Relaxed structures: CoAuAl3

A uniaxial stress strained CoAuAl3 along [0001]. Positive strain is tensile. Indices refer to the conventional cell of the ordered crystal (P3m1). The atoms and the rest of the lattice relaxed, so that the only stress is the imposed one.

CoAuAl3 (P3m1), -2% uniaxial strain along [0001], relaxed in LDA (VASP):
{"group": "P3m1", "cell": {"a": 4.112, "c": 4.974}, "sites": [["Al", "1a", 0, 0, 0.6205], ["Al", "1b", "1/3", "2/3", 0.0693], ["Al", "1c", "2/3", "1/3", 0.3365], ["Au", "1c", "2/3", "1/3", 0.8324], ["Co", "1a", 0, 0, 0.1413]]}

CoAuAl3 (P3m1), -1% uniaxial strain along [0001], relaxed in LDA (VASP):
{"group": "P3m1", "cell": {"a": 4.102, "c": 5.025}, "sites": [["Al", "1a", 0, 0, 0.6201], ["Al", "1b", "1/3", "2/3", 0.0692], ["Al", "1c", "2/3", "1/3", 0.3361], ["Au", "1c", "2/3", "1/3", 0.8319], ["Co", "1a", 0, 0, 0.1426]]}

CoAuAl3 (P3m1), +1% uniaxial strain along [0001], relaxed in LDA (VASP):
{"group": "P3m1", "cell": {"a": 4.082, "c": 5.126}, "sites": [["Al", "1a", 0, 0, 0.619], ["Al", "1b", "1/3", "2/3", 0.0691], ["Al", "1c", "2/3", "1/3", 0.3356], ["Au", "1c", "2/3", "1/3", 0.8309], ["Co", "1a", 0, 0, 0.1454]]}

CoAuAl3 (P3m1), +2% uniaxial strain along [0001], relaxed in LDA (VASP):
{"group": "P3m1", "cell": {"a": 4.072, "c": 5.177}, "sites": [["Al", "1a", 0, 0, 0.6184], ["Al", "1b", "1/3", "2/3", 0.0691], ["Al", "1c", "2/3", "1/3", 0.3352], ["Au", "1c", "2/3", "1/3", 0.8304], ["Co", "1a", 0, 0, 0.1469]]}

CoAuAl3 (P3m1), +2% uniaxial strain along [0001], other dimensions held, relaxed in LDA (VASP):
{"group": "P3m1", "cell": {"a": 4.092, "c": 5.177}, "sites": [["Al", "1a", 0, 0, 0.6189], ["Al", "1b", "1/3", "2/3", 0.069], ["Al", "1c", "2/3", "1/3", 0.335], ["Au", "1c", "2/3", "1/3", 0.8305], ["Co", "1a", 0, 0, 0.1466]]}
